Relaxed structures: InGaCuO4

A uniaxial stress strained InGaCuO4 along [0001]. Positive strain is tensile. The atoms and the rest of the lattice relaxed, so that the only stress is the imposed one.

InGaCuO4 (R3m), spin-polarized, relaxed in PBEsol (VASP):
{"group": "R3m", "cell": {"a": 3.382, "c": 24.559}, "sites": [["Cu", "3a", 0, 0, 0.2136], ["Ga", "3a", 0, 0, 0.7884], ["In", "3a", 0, 0, 0.9992], ["O", "3a", 0, 0, 0.1267], ["O", "3a", 0, 0, 0.2934], ["O", "3a", 0, 0, 0.7109], ["O", "3a", 0, 0, 0.8677]]}

InGaCuO4 (R3m), -2% uniaxial strain along [0001], spin-polarized, relaxed in PBEsol (VASP):
{"group": "R3m", "cell": {"a": 3.407, "c": 24.067}, "sites": [["Cu", "3a", 0, 0, 0.7867], ["Ga", "3a", 0, 0, 0.2114], ["In", "3a", 0, 0, 0.0013], ["O", "3a", 0, 0, 0.1313], ["O", "3a", 0, 0, 0.2897], ["O", "3a", 0, 0, 0.7065], ["O", "3a", 0, 0, 0.8731]]}

InGaCuO4 (R3m), -1% uniaxial strain along [0001], spin-polarized, relaxed in PBEsol (VASP):
{"group": "R3m", "cell": {"a": 3.395, "c": 24.312}, "sites": [["Cu", "3a", 0, 0, 0.2134], ["Ga", "3a", 0, 0, 0.7886], ["In", "3a", 0, 0, 0.9989], ["O", "3a", 0, 0, 0.1269], ["O", "3a", 0, 0, 0.2934], ["O", "3a", 0, 0, 0.7106], ["O", "3a", 0, 0, 0.8682]]}

InGaCuO4 (R3m), +1% uniaxial strain along [0001], spin-polarized, relaxed in PBEsol (VASP):
{"group": "R3m", "cell": {"a": 3.369, "c": 24.804}, "sites": [["Cu", "3a", 0, 0, 0.7861], ["Ga", "3a", 0, 0, 0.2117], ["In", "3a", 0, 0, 0.0005], ["O", "3a", 0, 0, 0.1328], ["O", "3a", 0, 0, 0.2888], ["O", "3a", 0, 0, 0.7066], ["O", "3a", 0, 0, 0.8736]]}

InGaCuO4 (R3m), +2% uniaxial strain along [0001], spin-polarized, relaxed in PBEsol (VASP):
{"group": "R3m", "cell": {"a": 3.356, "c": 25.049}, "sites": [["Cu", "3a", 0, 0, 0.7858], ["Ga", "3a", 0, 0, 0.2119], ["In", "3a", 0, 0, 0.0001], ["O", "3a", 0, 0, 0.1333], ["O", "3a", 0, 0, 0.2886], ["O", "3a", 0, 0, 0.7065], ["O", "3a", 0, 0, 0.8739]]}

InGaCuO4 (R3m), +2% uniaxial strain along [0001], other dimensions held, spin-polarized, relaxed in PBEsol (VASP):
{"group": "R3m", "cell": {"a": 3.382, "c": 25.049}, "sites": [["Cu", "3a", 0, 0, 0.2139], ["Ga", "3a", 0, 0, 0.7882], ["In", "3a", 0, 0, 0.9997], ["O", "3a", 0, 0, 0.1265], ["O", "3a", 0, 0, 0.2936], ["O", "3a", 0, 0, 0.7114], ["O", "3a", 0, 0, 0.8667]]}
